Relaxed structures: PdIn

One point defect at a time was put into PdIn: Pd interstitial; He interstitial. The perfect cell has 36 atoms. Its lattice was held, and the atoms relaxed.

A neutral Pd interstitial in PdIn (P6/mmm), 36-atom cell, relaxed in r2SCAN:
{"group": "Amm2", "cell": {"a": 8.953, "b": 9.711, "c": 16.82}, "sites": [["In", "4c", 0.2483, 0, 0.333], ["In", "4c", 0.2483, 0, 0.6657], ["In", "4c", 0.2821, 0, 0.9963], ["In", "4d", 0, 0.1629, 0.8361], ["In", "4d", 0, 0.1716, 0.4992], ["In", "4d", 0, 0.1751, 0.1725], ["In", "4e", 0.5, 0.1645, 0.5005], ["In", "4e", 0.5, 0.1665, 0.8334], ["In", "4e", 0.5, 0.1676, 0.168], ["Pd", "2a", 0, 0, 0.0482], ["Pd", "4c", 0.2474, 0, 0.5009], ["Pd", "4c", 0.2519, 0, 0.1671], ["Pd", "4c", 0.2528, 0, 0.8322], ["Pd", "8f", 0.2505, 0.2492, 0.7504], ["Pd", "8f", 0.2507, 0.2477, 0.0832], ["Pd", "8f", 0.2525, 0.2478, 0.4163]]}

A neutral Pd interstitial in PdIn (P6/mmm), 36-atom cell, relaxed in PBEsol:
{"group": "Amm2", "cell": {"a": 8.924, "b": 9.631, "c": 16.682}, "sites": [["In", "4c", 0.2129, 0, 0.003], ["In", "4c", 0.2524, 0, 0.6669], ["In", "4c", 0.2526, 0, 0.3342], ["In", "4d", 0, 0.1647, 0.4993], ["In", "4d", 0, 0.1666, 0.1666], ["In", "4d", 0, 0.1672, 0.8321], ["In", "4e", 0.5, 0.1628, 0.1635], ["In", "4e", 0.5, 0.1721, 0.5005], ["In", "4e", 0.5, 0.1738, 0.8279], ["Pd", "2b", 0.5, 0, 0.9552], ["Pd", "4c", 0.2475, 0, 0.1677], ["Pd", "4c", 0.2493, 0, 0.8332], ["Pd", "4c", 0.2527, 0, 0.4993], ["Pd", "8f", 0.2478, 0.2482, 0.5835], ["Pd", "8f", 0.2497, 0.248, 0.9166], ["Pd", "8f", 0.2498, 0.2494, 0.2495]]}

A neutral He interstitial in PdIn (P6/mmm), 36-atom cell, relaxed in r2SCAN:
{"group": "P-6m2", "cell": {"a": 9.711, "c": 8.953}, "sites": [["He", "1b", 0, 0, 0.5], ["In", "2g", 0, 0, 0.2215], ["In", "2h", "1/3", "2/3", 0.2528], ["In", "2i", "2/3", "1/3", 0.2518], ["In", "6l", 0.0001, 0.3354, 0], ["In", "6m", 0.3332, 0, 0.5], ["Pd", "6n", 0, 0.5, 0.2509], ["Pd", "6n", 0.1665, 0.333, 0.2493], ["Pd", "6n", 0.333, 0.1665, 0.2493]]}

A neutral He interstitial in PdIn (P6/mmm), 36-atom cell, relaxed in PBEsol:
{"group": "P-6m2", "cell": {"a": 9.631, "c": 8.924}, "sites": [["He", "1c", "1/3", "2/3", 0], ["In", "2g", 0, 0, 0.2474], ["In", "2h", "1/3", "2/3", 0.2816], ["In", "2i", "2/3", "1/3", 0.2473], ["In", "6l", 0.0002, 0.3335, 0], ["In", "6m", 0.3333, 0.0017, 0.5], ["Pd", "6n", 0.0003, 0.5002, 0.2504], ["Pd", "6n", 0.1668, 0.3337, 0.2504], ["Pd", "6n", 0.3333, 0.1667, 0.2493]]}
